Relaxed structures: Pb2CdSe3

In Pb2CdSe3, every Cd atom was replaced by Mg, Zn or Hg. Each began in the structure of Pb2CdSe3, and the atoms and the lattice relaxed within its symmetry.

Pb2CdSe3 (P-3m1), relaxed in PW91 (GPAW):
{"group": "P-3m1", "cell": {"a": 4.274, "c": 10.445}, "sites": [["Cd", "1b", 0, 0, 0.5], ["Pb", "2d", "1/3", "2/3", 0.8246], ["Se", "1a", 0, 0, 0], ["Se", "2d", "1/3", "2/3", 0.3541]]}

Pb2MgSe3 (P-3m1), relaxed in PBE (VASP):
{"group": "P-3m1", "cell": {"a": 4.219, "c": 10.492}, "sites": [["Mg", "1b", 0, 0, 0.5], ["Pb", "2d", "1/3", "2/3", 0.8221], ["Se", "1a", 0, 0, 0], ["Se", "2d", "1/3", "2/3", 0.3618]]}

Pb2ZnSe3 (P-3m1), unstable to distortion according to a learned potential, relaxed in LDA (CP2K):
{"group": "P-3m1", "cell": {"a": 4.05, "c": 10.052}, "sites": [["Pb", "2d", "1/3", "2/3", 0.8198], ["Se", "1a", 0, 0, 0], ["Se", "2d", "1/3", "2/3", 0.3668], ["Zn", "1b", 0, 0, 0.5]]}

Pb2HgSe3 (P-3m1), unstable to distortion according to a learned potential, relaxed in PBE (VASP):
{"group": "P-3m1", "cell": {"a": 4.32, "c": 10.424}, "sites": [["Hg", "1b", 0, 0, 0.5], ["Pb", "2d", "1/3", "2/3", 0.825], ["Se", "1a", 0, 0, 0], ["Se", "2d", "1/3", "2/3", 0.3495]]}

Pb2HgSe3 (P-3m1), unstable to distortion according to a learned potential, relaxed in PW91 (GPAW):
{"group": "P-3m1", "cell": {"a": 4.309, "c": 10.406}, "sites": [["Hg", "1b", 0, 0, 0.5], ["Pb", "2d", "1/3", "2/3", 0.8252], ["Se", "1a", 0, 0, 0], ["Se", "2d", "1/3", "2/3", 0.3493]]}

Pb2HgSe3 (P-3m1), unstable to distortion according to a learned potential, relaxed in r2SCAN (VASP):
{"group": "P-3m1", "cell": {"a": 4.28, "c": 10.324}, "sites": [["Hg", "1b", 0, 0, 0.5], ["Pb", "2d", "1/3", "2/3", 0.8248], ["Se", "1a", 0, 0, 0], ["Se", "2d", "1/3", "2/3", 0.3493]]}

Pb2HgSe3 (P-3m1), unstable to distortion according to a learned potential, relaxed in LDA (CP2K):
{"group": "P-3m1", "cell": {"a": 4.183, "c": 10.053}, "sites": [["Hg", "1b", 0, 0, 0.5], ["Pb", "2d", "1/3", "2/3", 0.8255], ["Se", "1a", 0, 0, 0], ["Se", "2d", "1/3", "2/3", 0.3495]]}

Pb2ZnSe3 (P-3m1), held on the lattice of Pb2CdSe3, relaxed in PBE (VASP):
{"group": "P-3m1", "cell": {"a": 4.289, "c": 10.467}, "sites": [["Pb", "2d", "1/3", "2/3", 0.8195], ["Se", "1a", 0, 0, 0], ["Se", "2d", "1/3", "2/3", 0.3663], ["Zn", "1b", 0, 0, 0.5]]}

Pb2ZnSe3 (P-3m1), held on the lattice of Pb2CdSe3, relaxed in LDA (CP2K):
{"group": "P-3m1", "cell": {"a": 4.164, "c": 10.106}, "sites": [["Pb", "2d", "1/3", "2/3", 0.8203], ["Se", "1a", 0, 0, 0], ["Se", "2d", "1/3", "2/3", 0.3663], ["Zn", "1b", 0, 0, 0.5]]}
